Relaxed structures: Ag3PO4

In Ag3PO4, every P atom was replaced by N, As or Sb. Each began in the structure of Ag3PO4, and the atoms and the lattice relaxed within its symmetry.

Ag3PO4 (P-43n), relaxed in PBE (Quantum ESPRESSO):
{"group": "P-43n", "cell": {"a": 6.099}, "sites": [["Ag", "6d", 0, 0.5, 0.25], ["O", "8e", 0.1483, 0.1483, 0.8517], ["P", "2a", 0, 0, 0]]}

Ag3PO4 (P-43n), relaxed in PBEsol (SIESTA):
{"group": "P-43n", "cell": {"a": 5.989}, "sites": [["Ag", "6d", 0, 0.5, 0.25], ["O", "8e", 0.152, 0.152, 0.848], ["P", "2a", 0, 0, 0]]}

Ag3NO4 (P-43n), unstable to distortion according to a learned potential, relaxed in PBEsol (SIESTA):
{"group": "P-43n", "cell": {"a": 5.825}, "sites": [["Ag", "6d", 0, 0.5, 0.25], ["N", "2a", 0, 0, 0], ["O", "8e", 0.1394, 0.1394, 0.8606]]}

Ag3SbO4 (P-43n), relaxed in PBEsol (SIESTA):
{"group": "P-43n", "cell": {"a": 6.223}, "sites": [["Ag", "6d", 0, 0.5, 0.25], ["O", "8e", 0.1819, 0.1819, 0.8181], ["Sb", "2a", 0, 0, 0]]}

Ag3AsO4 (P-43n), held on the lattice of Ag3PO4, relaxed in PBE (Quantum ESPRESSO) (doubtful):
{"group": "P-43n", "cell": {"a": 6.099}, "sites": [["Ag", "6d", 0, 0.5, 0.25], ["As", "2a", 0, 0, 0], ["O", "8e", 0.1626, 0.1626, 0.8374]]}

Ag3AsO4 (P-43n), held on the lattice of Ag3PO4, relaxed in PBEsol (SIESTA):
{"group": "P-43n", "cell": {"a": 5.99}, "sites": [["Ag", "6d", 0, 0.5, 0.25], ["As", "2a", 0, 0, 0], ["O", "8e", 0.1677, 0.1677, 0.8323]]}
